NbWO4 (P-3m1)

This crystal was built from NbWS4 (P-3m1; itself made from WS2 by substitution) by replacing S by O.

Structure relaxed by rev-vdW-DF2 in the program VASP.

Computing times, on virtual CPUs of a shared server
Method | k-points | One run
rev-vdW-DF2 (VASP) | 15×15×2 | 2.8 min on 8 CPUs
SCAN (VASP) | 15×15×2 | 25 min on 4 CPUs
One run is the wall time to compute the 12-atom cell from scratch, at fixed geometry with those k-points, plus any analysis of its bands, orbitals and charges, which differs between methods.

The density of states is a broadened average over interpolated bands, and can be 20% or more from the value at the Fermi level itself. The orbitals' densities at the program's own Fermi level add up to more than the rev-vdW-DF2 density of states. Two such values in three are over 10% too low, and some by half.

The crystal is trigonal (P-3m1). Its primitive cell in POSCAR format:
NbWO4
1.0
-1.4489 2.5096 0
-1.4489 -2.5096 0
0 0 19.6956
O Nb W
8 2 2
Direct
0.3333 0.6667 0.3156
0.6667 0.3333 0.0642
0.3333 0.6667 0.4368
0.6667 0.3333 0.1877
0.3333 0.6667 0.8123
0.6667 0.3333 0.5632
0.3333 0.6667 0.9358
0.6667 0.3333 0.6844
0.6667 0.3333 0.3765
0.3333 0.6667 0.6235
0.3333 0.6667 0.1261
0.6667 0.3333 0.8739

Method | Formation energy (eV/atom) | Volume per atom (Å³) | Density of states within 0.4 eV of E_F (states/eV per atom)
rev-vdW-DF2 | −2.235 | 11.94 | 0.32

It has no band gap in rev-vdW-DF2, and the states at the Fermi level are mainly Nb d and O p.